Relaxed structures: Hf5CN4

One point defect at a time was put into Hf5CN4: N vacancy (site 2 of 2); Hf vacancy (site 2 of 3). The perfect cell has 30 atoms. Its lattice was held, and the atoms relaxed.

A neutral N vacancy (site 2 of 2) in Hf5CN4 (Immm), 30-atom cell, relaxed in PBEsol (VASP):
29
Lattice="3.1942 4.5112 0 6.3885 -4.5112 0 -1.5971 -2.2556 -7.9813" pbc="T T T"
C 1.598 0.001 -7.979
C 4.79 -0.001 -7.979
Hf 4.751 -2.261 -7.94
Hf -1.557 -2.25 -7.94
Hf 3.203 -4.519 -6.415
Hf 6.38 -4.503 -6.415
N -0.005 -2.251 -6.362
N 3.199 -2.26 -6.362
N 6.388 -2.256 -6.357
Hf 3.194 0 -6.403
N 4.791 -4.511 -4.781
Hf 1.597 -2.256 -4.791
Hf 4.815 -2.264 -4.772
Hf 7.962 -2.247 -4.772
N 1.597 0.007 -4.769
N 4.791 -0.007 -4.769
N 6.388 -2.256 -3.212
N 3.18 -2.245 -3.227
Hf 0.017 0.008 -3.211
Hf 3.194 0 -3.172
Hf 6.371 -0.008 -3.211
N 3.208 2.245 -3.227
Hf 4.804 -2.197 -1.597
N 1.594 -0.014 -1.613
N 4.795 0.014 -1.613
Hf 1.585 2.197 -1.597
Hf 4.791 2.256 -1.58
C 6.388 -2.256 -0.007
Hf 3.194 0 -0.018

A neutral Hf vacancy (site 2 of 3) in Hf5CN4 (Immm), 30-atom cell, relaxed in PBEsol (VASP):
29
Lattice="3.1942 4.5112 0 6.3885 -4.5112 0 -1.5971 -2.2556 -7.9813" pbc="T T T"
C 4.836 -4.505 -7.936
C 4.747 -0.006 -7.936
Hf 3.194 -4.511 -6.448
N 0 -2.256 -6.383
N 3.2 -2.257 -6.364
N 6.383 -2.254 -6.364
Hf 0.015 0.017 -6.392
Hf 3.179 -0.017 -6.392
N 4.786 -4.513 -4.756
Hf 1.576 -2.277 -4.81
N 4.796 0.002 -4.756
Hf 1.618 2.277 -4.81
Hf 4.791 -2.256 -4.735
N 1.597 0 -4.748
N 3.129 -2.263 -3.287
N 6.454 -2.248 -3.287
N 3.194 2.256 -3.221
Hf 6.344 -4.476 -3.141
Hf 3.238 -0.035 -3.141
Hf 6.388 0 -3.115
Hf 7.939 -2.303 -1.574
N 7.973 -0.085 -1.624
N 1.597 0 -1.608
N 4.804 0.085 -1.624
Hf 4.838 2.303 -1.574
Hf 6.388 0 -0.06
Hf 6.345 -4.484 -0.031
Hf 3.238 -0.027 -0.031
C 3.194 2.256 -0.005
